Relaxed structures: ReMoO6

One point defect at a time was put into ReMoO6: O vacancy (next to 1 Mo and 1 Re); Mo vacancy; H interstitial. The perfect cell has 32 atoms. Its lattice was held, and the atoms relaxed.

A neutral O vacancy (next to 1 Mo and 1 Re) in ReMoO6 (P4mm), 32-atom cell, relaxed in PBE:
31
Lattice="0 0 7.7019 5.3435 5.3435 3.8509 -5.3435 5.3435 -3.8509" pbc="T T T"
Re -2.706 2.729 -0.138
O -1.356 1.419 -0.014
O -1.322 3.998 -0.02
O -3.98 4.086 -0.015
O -1.27 6.613 0.036
Re -2.507 7.85 -0.042
Mo -0.027 0.093 0.127
Mo 0.131 5.213 0.104
O -2.606 7.95 1.926
O 0.147 5.196 1.987
O -1.347 3.988 3.821
O -1.305 6.649 3.838
O 1.356 6.691 3.821
Re -2.64 7.983 3.808
O 1.242 1.647 3.875
O 3.696 4.102 3.875
Mo -0.068 5.411 3.923
O -3.982 6.658 3.876
O -1.315 9.325 3.876
O -2.712 2.72 5.74
O 0.139 5.205 5.72
O 2.623 8.056 5.74
O -0.042 0.048 5.791
O 5.296 5.386 5.791
O -2.593 7.936 5.783
Re 2.614 8.05 7.564
O 1.4 3.943 7.705
O 1.346 6.666 7.682
O 3.925 6.699 7.688
O 1.258 9.324 7.687
Mo 5.251 5.37 7.829

A neutral H interstitial in ReMoO6 (P4mm), 32-atom cell, relaxed in PBE:
33
Lattice="0 0 7.7019 5.3435 5.3435 3.8509 -5.3435 5.3435 -3.8509" pbc="T T T"
O -2.658 7.969 -1.894
Mo -5.294 5.303 -0.144
O -1.177 3.728 0.009
O -3.827 4.043 0.002
O -1.491 6.484 0.01
O -1.222 9.111 0.006
Re -2.702 7.938 0.133
O -0.024 5.276 1.917
O 2.665 7.923 1.946
O 0.005 10.599 1.911
O -2.663 7.975 1.951
Mo -0.014 5.245 3.709
O 1.223 1.401 3.861
O -1.247 3.796 3.857
O 1.447 4.044 3.855
O -3.87 4.073 3.862
O 3.817 6.442 3.855
O -1.587 6.493 3.851
O 1.19 6.755 3.864
O -1.166 9.127 3.867
Re 2.655 7.912 3.994
Re -2.586 8.029 3.989
O -0.031 5.277 5.762
O 2.665 7.925 5.805
O 0.008 10.585 5.763
Mo -0.035 5.293 7.558
Mo -0.046 10.496 7.556
O 1.011 1.608 7.716
H 0.302 2.29 7.72
O 1.53 4.091 7.71
O 3.88 6.498 7.71
O 1.217 6.755 7.705
Re 2.68 7.914 7.842
